Computed properties of V6SiGe (P-6m2)

This crystal was modelled from V6SnGe (P-6m2; itself made from Mn3Sn by substitution) by replacing Sn by Si.

PBEsol: plane-wave DFT (Quantum ESPRESSO), gave the structure
PET-OMAD-S: machine-learned potential, relaxed for itself

Computing times, on virtual CPUs of a shared server
Method | k-points | One run
PBEsol (Quantum ESPRESSO) | 8×8×8 | 2.6 min on 8 CPUs
PET-OMAD-S | n/a | under 1 s on 1 CPU
One run is the wall time to compute the 8-atom cell from scratch, at fixed geometry with those k-points, plus any analysis of its bands, orbitals and charges, which differs between methods.

A machine-learned potential finds that this structure, once disturbed, distorts and gains at least 67 meV per atom. The density of states is a broadened average over interpolated bands, and can be 20% or more from the value at the Fermi level itself. The k-mesh alone can make changes of about 3% in the density of states, so its trend here is hardly resolved.

The crystal is hexagonal, P-6m2 (No. 187), with a = 5.264 Å, c = 4.345 Å. Its sites are V 3k (0.3409, 0.1705, 1/2), 3j (0.1561, 0.3122, 0); Ge 1d (1/3, 2/3, 1/2); Si 1e (2/3, 1/3, 0).

At 0 K, PET-OMAD-S finds it unstable, with imaginary vibration at the zone centre (down to 106i cm⁻¹).

Property | PBEsol | PET-OMAD-S
Formation energy (eV/atom) | −0.281 | −0.293
Volume per atom (Å³) | 13.03 | 12.93
Density of states at E_F (states/eV per atom) | 1.22 | n/a

It has no band gap in PBEsol, and the states at the Fermi level are mainly V d.